Relaxed structures: HfSSe

A uniaxial stress strained HfSSe along [001]. Positive strain is tensile. Indices refer to the conventional cell of the ordered crystal (P21/m). On the hexagonal axes of the simpler crystal in which S and Se aren't told apart, [001] is of the type <10-10>. The atoms and the rest of the lattice relaxed, so that the only stress is the imposed one.

HfSSe (P21/m), relaxed in LDA (GPAW):
{"group": "P2_1/m", "cell": {"a": 5.873, "b": 3.615, "c": 6.242, "beta": 90.78}, "sites": [["Hf", "2e", 0.0029, 0.75, 0.7452], ["S", "2e", 0.2434, 0.25, 0.5873], ["Se", "2e", 0.2701, 0.75, 0.0867]]}

HfSSe (P21/m), -1.6% uniaxial strain along [001], relaxed in PBE+D3(BJ) (VASP):
{"group": "P2_1/m", "cell": {"a": 5.987, "b": 3.672, "c": 6.222, "beta": 90.4}, "sites": [["Hf", "2e", 0.0042, 0.75, 0.7453], ["S", "2e", 0.242, 0.25, 0.5867], ["Se", "2e", 0.2689, 0.75, 0.0874]]}

HfSSe (P21/m), -1.6% uniaxial strain along [001], relaxed in LDA (GPAW):
{"group": "P2_1/m", "cell": {"a": 5.889, "b": 3.627, "c": 6.142, "beta": 90.51}, "sites": [["Hf", "2e", 0.0031, 0.75, 0.7454], ["S", "2e", 0.2443, 0.25, 0.5881], ["Se", "2e", 0.2714, 0.75, 0.0873]]}

HfSSe (P21/m), -1.6% uniaxial strain along [001], relaxed in r2SCAN+rVV10 (VASP):
{"group": "P2_1/m", "cell": {"a": 6.115, "b": 3.7, "c": 6.277, "beta": 90.41}, "sites": [["Hf", "2e", 0.0035, 0.75, 0.7454], ["S", "2e", 0.2331, 0.25, 0.5867], ["Se", "2e", 0.2592, 0.75, 0.0869]]}

HfSSe (P21/m), -0.8% uniaxial strain along [001], relaxed in PBE+D3(BJ) (VASP):
{"group": "P2_1/m", "cell": {"a": 5.98, "b": 3.666, "c": 6.273, "beta": 90.57}, "sites": [["Hf", "2e", 0.0042, 0.75, 0.7452], ["S", "2e", 0.2416, 0.25, 0.5865], ["Se", "2e", 0.2682, 0.75, 0.0873]]}

HfSSe (P21/m), -0.8% uniaxial strain along [001], relaxed in LDA (GPAW):
{"group": "P2_1/m", "cell": {"a": 5.881, "b": 3.621, "c": 6.192, "beta": 90.65}, "sites": [["Hf", "2e", 0.003, 0.75, 0.7453], ["S", "2e", 0.2438, 0.25, 0.5877], ["Se", "2e", 0.2707, 0.75, 0.087]]}

HfSSe (P21/m), -0.8% uniaxial strain along [001], relaxed in r2SCAN+rVV10 (VASP):
{"group": "P2_1/m", "cell": {"a": 6.106, "b": 3.694, "c": 6.328, "beta": 90.59}, "sites": [["Hf", "2e", 0.0034, 0.75, 0.7452], ["S", "2e", 0.2327, 0.25, 0.5866], ["Se", "2e", 0.2587, 0.75, 0.0869]]}

HfSSe (P21/m), +0.8% uniaxial strain along [001], relaxed in PBE+D3(BJ) (VASP):
{"group": "P2_1/m", "cell": {"a": 5.963, "b": 3.655, "c": 6.374, "beta": 90.86}, "sites": [["Hf", "2e", 0.004, 0.75, 0.7449], ["S", "2e", 0.2408, 0.25, 0.586], ["Se", "2e", 0.2669, 0.75, 0.087]]}

HfSSe (P21/m), +0.8% uniaxial strain along [001], relaxed in LDA (GPAW):
{"group": "P2_1/m", "cell": {"a": 5.865, "b": 3.61, "c": 6.291, "beta": 90.89}, "sites": [["Hf", "2e", 0.0028, 0.75, 0.745], ["S", "2e", 0.243, 0.25, 0.5869], ["Se", "2e", 0.2694, 0.75, 0.0863]]}

HfSSe (P21/m), +0.8% uniaxial strain along [001], relaxed in r2SCAN+rVV10 (VASP):
{"group": "P2_1/m", "cell": {"a": 6.085, "b": 3.683, "c": 6.43, "beta": 90.87}, "sites": [["Hf", "2e", 0.0033, 0.75, 0.745], ["S", "2e", 0.2321, 0.25, 0.5862], ["Se", "2e", 0.2576, 0.75, 0.0866]]}

HfSSe (P21/m), +1.6% uniaxial strain along [001], relaxed in PBE+D3(BJ) (VASP):
{"group": "P2_1/m", "cell": {"a": 5.954, "b": 3.65, "c": 6.425, "beta": 90.98}, "sites": [["Hf", "2e", 0.0039, 0.75, 0.7448], ["S", "2e", 0.2404, 0.25, 0.5857], ["Se", "2e", 0.2662, 0.75, 0.0868]]}

HfSSe (P21/m), +1.6% uniaxial strain along [001], relaxed in LDA (GPAW):
{"group": "P2_1/m", "cell": {"a": 5.856, "b": 3.606, "c": 6.341, "beta": 90.98}, "sites": [["Hf", "2e", 0.0027, 0.75, 0.7448], ["S", "2e", 0.2425, 0.25, 0.5865], ["Se", "2e", 0.2687, 0.75, 0.086]]}

HfSSe (P21/m), +1.6% uniaxial strain along [001], relaxed in r2SCAN+rVV10 (VASP):
{"group": "P2_1/m", "cell": {"a": 6.075, "b": 3.678, "c": 6.481, "beta": 90.98}, "sites": [["Hf", "2e", 0.0032, 0.75, 0.7448], ["S", "2e", 0.2318, 0.25, 0.586], ["Se", "2e", 0.257, 0.75, 0.0864]]}

HfSSe (P21/m), +1.6% uniaxial strain along [001], other dimensions held, relaxed in PBE+D3(BJ) (VASP):
{"group": "P2_1/m", "cell": {"a": 5.972, "b": 3.66, "c": 6.425, "beta": 90.73}, "sites": [["Hf", "2e", 0.0039, 0.75, 0.7448], ["S", "2e", 0.2393, 0.25, 0.5851], ["Se", "2e", 0.2653, 0.75, 0.0859]]}

HfSSe (P21/m), +1.6% uniaxial strain along [001], other dimensions held, relaxed in LDA (GPAW):
{"group": "P2_1/m", "cell": {"a": 5.873, "b": 3.615, "c": 6.341, "beta": 90.79}, "sites": [["Hf", "2e", 0.0027, 0.75, 0.7449], ["S", "2e", 0.2414, 0.25, 0.586], ["Se", "2e", 0.2677, 0.75, 0.0854]]}

HfSSe (P21/m), +1.6% uniaxial strain along [001], other dimensions held, relaxed in r2SCAN+rVV10 (VASP):
{"group": "P2_1/m", "cell": {"a": 6.096, "b": 3.688, "c": 6.481, "beta": 90.75}, "sites": [["Hf", "2e", 0.0031, 0.75, 0.7448], ["S", "2e", 0.2306, 0.25, 0.5854], ["Se", "2e", 0.2559, 0.75, 0.0856]]}
